Relaxed structures: In4NAs3

In In4NAs3, a fraction x of the As atoms was replaced by Sb. Every composition used one cell of 8 atoms with 3 of these sites, and the atoms and the lattice relaxed.

In4NAs3 (Pmm2), relaxed in r2SCAN+D3(BJ)-ATM (our DFT code):
{"group": "Pmm2", "cell": {"a": 4.098, "b": 8.302, "c": 5.73}, "sites": [["As", "1a", 0, 0, 0.2466], ["As", "2h", 0.5, 0.2708, 0.7474], ["In", "1c", 0.5, 0, 0.5262], ["In", "1d", 0.5, 0.5, 0.4323], ["In", "2g", 0, 0.2843, 0.0264], ["N", "1b", 0, 0.5, 0.2472]]}

In4NAs3 (Pmm2), relaxed in rMS-RPBEl (VASP):
{"group": "Pmm2", "cell": {"a": 4.151, "b": 8.381, "c": 5.808}, "sites": [["As", "1a", 0, 0, 0.248], ["As", "2h", 0.5, 0.2702, 0.7479], ["In", "1c", 0.5, 0, 0.5251], ["In", "1d", 0.5, 0.5, 0.4337], ["In", "2g", 0, 0.2836, 0.0257], ["N", "1b", 0, 0.5, 0.2461]]}

In4NAs3 (Pmm2), relaxed in vdW-DF-cx (SIESTA):
{"group": "Pmm2", "cell": {"a": 4.148, "b": 8.398, "c": 5.797}, "sites": [["As", "1a", 0, 0, 0.2452], ["As", "2h", 0.5, 0.2704, 0.7477], ["In", "1c", 0.5, 0, 0.525], ["In", "1d", 0.5, 0.5, 0.4338], ["In", "2g", 0, 0.2849, 0.0261], ["N", "1b", 0, 0.5, 0.2485]]}

In4NSbAs2 (Pm), relaxed in r2SCAN (our DFT code):
{"group": "Pm", "cell": {"a": 5.869, "b": 4.183, "c": 8.497, "beta": 90.37}, "sites": [["As", "1a", 0.7553, 0, 0.9958], ["As", "1b", 0.2514, 0.5, 0.7258], ["In", "1a", 0.9457, 0, 0.2898], ["In", "1a", 0.9814, 0, 0.7174], ["In", "1b", 0.4856, 0.5, 0.9844], ["In", "1b", 0.5743, 0.5, 0.5106], ["N", "1a", 0.7525, 0, 0.5108], ["Sb", "1b", 0.2538, 0.5, 0.2654]]}

In4NSbAs2 (Pm), relaxed in PBEsol (our DFT code):
{"group": "Pm", "cell": {"a": 5.876, "b": 4.139, "c": 8.46, "beta": 90.4}, "sites": [["As", "1a", 0.7561, 0, 0.9966], ["As", "1b", 0.2521, 0.5, 0.7238], ["In", "1a", 0.9433, 0, 0.2903], ["In", "1a", 0.9808, 0, 0.7178], ["In", "1b", 0.4833, 0.5, 0.9835], ["In", "1b", 0.5767, 0.5, 0.5107], ["N", "1a", 0.752, 0, 0.5114], ["Sb", "1b", 0.2556, 0.5, 0.2659]]}

In4NSbAs2 (Pm), relaxed in r2SCAN+D3(BJ)-ATM (our DFT code):
{"group": "Pm", "cell": {"a": 5.845, "b": 4.166, "c": 8.469, "beta": 90.37}, "sites": [["As", "1a", 0.7557, 0, 0.9958], ["As", "1b", 0.2515, 0.5, 0.7253], ["In", "1a", 0.9451, 0, 0.2896], ["In", "1a", 0.9813, 0, 0.7178], ["In", "1b", 0.4851, 0.5, 0.9843], ["In", "1b", 0.5751, 0.5, 0.5106], ["N", "1a", 0.752, 0, 0.5109], ["Sb", "1b", 0.2542, 0.5, 0.2656]]}

In4NSbAs2 (Pm), relaxed in rMS-RPBEl (VASP):
{"group": "Pm", "cell": {"a": 5.927, "b": 4.211, "c": 8.544, "beta": 90.42}, "sites": [["As", "1a", 0.7555, 0, 0.9966], ["As", "1b", 0.2515, 0.5, 0.7257], ["In", "1a", 0.9464, 0, 0.2906], ["In", "1a", 0.9821, 0, 0.7179], ["In", "1b", 0.4869, 0.5, 0.9843], ["In", "1b", 0.5725, 0.5, 0.5096], ["N", "1a", 0.7516, 0, 0.5109], ["Sb", "1b", 0.2536, 0.5, 0.2642]]}

In4NSbAs2 (Pm), relaxed in HSE06 (our DFT code):
{"group": "Pm", "cell": {"a": 5.853, "b": 4.185, "c": 8.487, "beta": 90.34}, "sites": [["As", "1a", 0.7553, 0, 0.996], ["As", "1b", 0.2512, 0.5, 0.7264], ["In", "1a", 0.9471, 0, 0.2902], ["In", "1a", 0.9812, 0, 0.7169], ["In", "1b", 0.4865, 0.5, 0.9849], ["In", "1b", 0.5728, 0.5, 0.5101], ["N", "1a", 0.7529, 0, 0.5104], ["Sb", "1b", 0.253, 0.5, 0.2652]]}

In4NSbAs2 (Pm), relaxed in vdW-DF-cx (SIESTA):
{"group": "Pm", "cell": {"a": 5.929, "b": 4.198, "c": 8.561, "beta": 90.39}, "sites": [["As", "1a", 0.757, 0, 0.9962], ["As", "1b", 0.2518, 0.5, 0.7251], ["In", "1a", 0.9452, 0, 0.2901], ["In", "1a", 0.9815, 0, 0.7175], ["In", "1b", 0.4848, 0.5, 0.9843], ["In", "1b", 0.5739, 0.5, 0.5104], ["N", "1a", 0.7508, 0, 0.511], ["Sb", "1b", 0.255, 0.5, 0.2654]]}

In4NSb2As (Pmm2), relaxed in PBEsol (our DFT code):
{"group": "Pmm2", "cell": {"a": 4.224, "b": 8.618, "c": 5.982}, "sites": [["As", "1a", 0, 0, 0.2429], ["In", "1c", 0.5, 0, 0.5058], ["In", "1d", 0.5, 0.5, 0.4157], ["In", "2g", 0, 0.2877, 0.0466], ["N", "1b", 0, 0.5, 0.2496], ["Sb", "2h", 0.5, 0.2705, 0.7464]]}

In4NSb2As (Pmm2), relaxed in r2SCAN+D3(BJ)-ATM (our DFT code):
{"group": "Pmm2", "cell": {"a": 4.248, "b": 8.638, "c": 5.957}, "sites": [["As", "1a", 0, 0, 0.2427], ["In", "1c", 0.5, 0, 0.5035], ["In", "1d", 0.5, 0.5, 0.4182], ["In", "2g", 0, 0.2876, 0.0458], ["N", "1b", 0, 0.5, 0.2495], ["Sb", "2h", 0.5, 0.2691, 0.7472]]}

In4NSb2As (Pmm2), relaxed in HSE06 (our DFT code):
{"group": "Pmm2", "cell": {"a": 4.268, "b": 8.651, "c": 5.965}, "sites": [["As", "1a", 0, 0, 0.2431], ["In", "1c", 0.5, 0, 0.502], ["In", "1d", 0.5, 0.5, 0.4211], ["In", "2g", 0, 0.2885, 0.0445], ["N", "1b", 0, 0.5, 0.2485], ["Sb", "2h", 0.5, 0.2682, 0.7481]]}

In4NSb2As (Pmm2), relaxed in vdW-DF-cx (SIESTA):
{"group": "Pmm2", "cell": {"a": 4.282, "b": 8.727, "c": 6.032}, "sites": [["As", "1a", 0, 0, 0.241], ["In", "1c", 0.5, 0, 0.504], ["In", "1d", 0.5, 0.5, 0.4199], ["In", "2g", 0, 0.2879, 0.0452], ["N", "1b", 0, 0.5, 0.2512], ["Sb", "2h", 0.5, 0.269, 0.7469]]}

In4NSb3 (Pmm2), relaxed in r2SCAN+D3(BJ)-ATM (our DFT code):
{"group": "Pmm2", "cell": {"a": 4.314, "b": 8.832, "c": 6.027}, "sites": [["In", "1c", 0.5, 0, 0.5359], ["In", "1d", 0.5, 0.5, 0.4094], ["In", "2g", 0, 0.2976, 0.0379], ["N", "1b", 0, 0.5, 0.2465], ["Sb", "1a", 0, 0, 0.2423], ["Sb", "2h", 0.5, 0.2768, 0.7451]]}

In4NSb3 (Pmm2), relaxed in vdW-DF-cx (SIESTA):
{"group": "Pmm2", "cell": {"a": 4.35, "b": 8.911, "c": 6.091}, "sites": [["In", "1c", 0.5, 0, 0.5355], ["In", "1d", 0.5, 0.5, 0.4107], ["In", "2g", 0, 0.2975, 0.0372], ["N", "1b", 0, 0.5, 0.2484], ["Sb", "1a", 0, 0, 0.2408], ["Sb", "2h", 0.5, 0.2768, 0.7451]]}
